Relaxed structures: Cs5HF4

Films of Cs5HF4 with (110) faces were cut to different thicknesses. Each has the bulk's composition, and bare surfaces. Indices refer to the conventional cell of the ordered crystal (I4/m). On the cubic axes of the simpler crystal in which H and F aren't told apart, (110) is of the type {210}. The in-plane lattice was held at the bulk's, and all atoms relaxed.

Cs5HF4 (I4/m), relaxed in r2SCAN:
{"group": "I4/m", "cell": {"a": 9.592, "c": 6.065}, "sites": [["Cs", "2a", 0, 0, 0], ["Cs", "8h", 0.1048, 0.6928, 0.5], ["F", "8h", 0.1029, 0.6997, 0], ["H", "2b", 0, 0, 0.5]]}

The (110) surface of Cs5HF4 (I4/m), 6.7 Å film, relaxed in HSE06:
10
Lattice="7.493 -0.0003 0 -2.4988 5.5862 0 0 0 18.4987" pbc="T T F"
Cs 3.599 4.962 6.567
F 4.867 2.177 6.714
Cs 2.536 1.134 7.842
F 1.433 3.993 8.024
H 0 0 9.249
Cs -1.249 2.793 9.249
F 3.561 1.593 10.474
Cs 2.458 4.452 10.657
F 0.127 3.409 11.785
Cs 1.395 0.624 11.932

The (110) surface of Cs5HF4 (I4/m), 6.7 Å film, relaxed in PBEsol:
10
Lattice="7.3489 0 0 -2.4505 5.4783 0 0 0 18.4987" pbc="T T F"
Cs 3.541 4.871 6.626
F 4.782 2.139 6.754
Cs 2.476 1.107 7.855
F 1.398 3.913 8.062
H 0 0 9.249
Cs -1.225 2.739 9.249
F 3.5 1.566 10.436
Cs 2.422 4.371 10.643
F 0.116 3.339 11.744
Cs 1.357 0.607 11.873

The (110) surface of Cs5HF4 (I4/m), 6.7 Å film, relaxed in r2SCAN:
10
Lattice="7.4298 0.0015 0 -2.4764 5.5361 0 0 0 18.4987" pbc="T T F"
Cs 3.577 4.922 6.58
F 4.845 2.167 6.705
Cs 2.51 1.123 7.841
F 1.401 3.948 8.044
H 0 0 9.249
Cs -1.238 2.768 9.249
F 3.553 1.589 10.455
Cs 2.443 4.415 10.657
F 0.108 3.37 11.793
Cs 1.376 0.616 11.919

The (110) surface of Cs5HF4 (I4/m), 13.4 Å film, relaxed in HSE06:
20
Lattice="7.493 -0.0003 0 -2.4988 5.5862 0 0 0 25.207" pbc="T T F"
Cs 3.508 4.921 6.407
F 4.815 2.154 6.619
Cs 2.585 1.156 7.962
F 1.382 3.97 7.958
Cs -1.18 2.824 9.017
H 4.919 5.552 9.004
F 3.711 1.66 10.604
Cs 2.471 4.457 10.639
F -0.033 3.337 11.895
Cs 1.228 0.549 11.989
Cs 5.016 2.244 13.218
F 3.778 5.042 13.312
F 2.532 1.133 14.603
Cs 1.274 3.922 14.568
H -1.174 2.827 16.203
Cs 4.925 5.555 16.19
Cs 3.658 1.636 17.245
F 2.363 4.409 17.249
F 1.428 0.639 18.588
Cs 0.237 3.458 18.8

The (110) surface of Cs5HF4 (I4/m), 13.4 Å film, relaxed in PBEsol:
20
Lattice="7.3489 0 0 -2.4505 5.4783 0 0 0 25.207" pbc="T T F"
Cs 3.459 4.835 6.519
F 4.735 2.118 6.728
F 1.36 3.896 8.048
Cs 2.533 1.133 8.053
Cs -1.155 2.771 9.098
H 4.817 5.442 9.083
F 3.655 1.635 10.642
Cs 2.434 4.376 10.684
F -0.04 3.269 11.896
Cs 1.203 0.538 11.979
Cs 4.921 2.201 13.228
F 3.713 4.948 13.311
Cs 1.239 3.841 14.523
F 2.469 1.104 14.565
H -1.143 2.776 16.124
Cs 4.828 5.447 16.109
Cs 3.591 1.606 17.154
F 2.313 4.322 17.159
F 1.389 0.621 18.479
Cs 0.214 3.383 18.688

The (110) surface of Cs5HF4 (I4/m), 13.4 Å film, relaxed in r2SCAN:
20
Lattice="7.4298 0.0015 0 -2.4764 5.5361 0 0 0 25.207" pbc="T T F"
Cs 3.484 4.88 6.432
F 4.787 2.141 6.64
Cs 2.562 1.146 8
F 1.362 3.931 7.999
H 4.863 5.497 9.042
Cs -1.183 2.793 9.069
F 3.697 1.654 10.621
Cs 2.446 4.416 10.666
F -0.043 3.302 11.889
Cs 1.218 0.545 11.978
Cs 4.974 2.225 13.229
F 3.759 5.003 13.318
Cs 1.27 3.89 14.541
F 2.494 1.116 14.586
Cs 4.899 5.513 16.138
H -1.148 2.808 16.165
Cs 3.63 1.624 17.207
F 2.353 4.374 17.208
F 1.405 0.628 18.567
Cs 0.231 3.425 18.775

The (110) surface of Cs5HF4 (I4/m), 20.1 Å film, relaxed in HSE06:
30
Lattice="7.493 -0.0003 0 -2.4988 5.5862 0 0 0 31.9154" pbc="T T F"
Cs 3.534 4.933 6.366
F 4.846 2.168 6.575
Cs 2.595 1.161 7.877
F 1.395 3.976 7.894
Cs -1.164 2.831 8.975
H 4.943 5.563 8.964
F 3.714 1.661 10.511
Cs 2.475 4.459 10.581
Cs 1.256 0.562 11.921
F 0.007 3.355 11.883
Cs 5.01 2.241 13.139
F 3.782 5.044 13.238
F 2.515 1.125 14.575
Cs 1.318 3.942 14.592
Cs 0 0 15.958
H -1.249 2.793 15.958
Cs 3.676 1.644 17.323
F 2.48 4.461 17.34
F 1.212 0.542 18.677
Cs -0.016 3.345 18.777
F 4.987 2.231 20.032
Cs 3.738 5.024 19.994
Cs 2.519 1.127 21.334
F 1.28 3.925 21.405
Cs 6.159 2.755 22.94
H 0.052 0.023 22.951
F 3.599 1.61 24.021
Cs 2.399 4.425 24.038
F 0.148 3.418 25.341
Cs 1.46 0.653 25.549

The (110) surface of Cs5HF4 (I4/m), 20.1 Å film, relaxed in PBEsol:
30
Lattice="7.3489 0 0 -2.4505 5.4783 0 0 0 31.9154" pbc="T T F"
Cs 3.513 4.859 6.535
F 4.797 2.146 6.741
Cs 2.564 1.147 8.012
F 1.394 3.911 8.03
Cs -1.115 2.789 9.116
H 4.862 5.462 9.1
F 3.67 1.642 10.591
Cs 2.454 4.385 10.676
Cs 1.245 0.557 11.976
F 0.018 3.295 11.957
Cs 4.921 2.201 13.197
F 3.724 4.953 13.29
F 2.469 1.105 14.596
Cs 1.291 3.865 14.615
Cs 0 0 15.958
H -1.225 2.739 15.958
Cs 3.608 1.614 17.3
F 2.429 4.374 17.319
F 1.174 0.525 18.626
Cs -0.023 3.277 18.719
Cs 3.653 4.921 19.939
F 4.88 2.183 19.959
Cs 2.445 1.094 21.239
F 1.228 3.837 21.324
H 0.036 0.016 22.816
Cs 6.013 2.69 22.799
F 3.504 1.567 23.885
Cs 2.334 4.331 23.903
F 0.102 3.333 25.174
Cs 1.385 0.62 25.381

The (110) surface of Cs5HF4 (I4/m), 20.1 Å film, relaxed in r2SCAN:
30
Lattice="7.4298 0.0015 0 -2.4764 5.5361 0 0 0 31.9154" pbc="T T F"
Cs 3.528 4.9 6.409
F 4.838 2.164 6.614
Cs 2.578 1.153 7.913
F 1.383 3.94 7.938
Cs -1.156 2.805 9.049
H 4.896 5.512 9.023
F 3.698 1.654 10.528
Cs 2.45 4.418 10.615
Cs 1.25 0.559 11.943
F 0.002 3.323 11.911
Cs 4.961 2.219 13.151
F 3.759 5.003 13.253
F 2.496 1.117 14.585
Cs 1.317 3.911 14.594
Cs 0 0 15.958
H -1.238 2.768 15.958
Cs 3.637 1.627 17.321
F 2.457 4.421 17.33
F 1.194 0.534 18.663
Cs -0.007 3.319 18.764
F 4.951 2.215 20.004
Cs 3.704 4.979 19.973
Cs 2.504 1.12 21.3
F 1.255 3.883 21.387
H 0.057 0.026 22.892
Cs 6.109 2.733 22.866
F 3.571 1.597 23.978
Cs 2.376 4.385 24.003
F 0.115 3.373 25.302
Cs 1.425 0.637 25.506
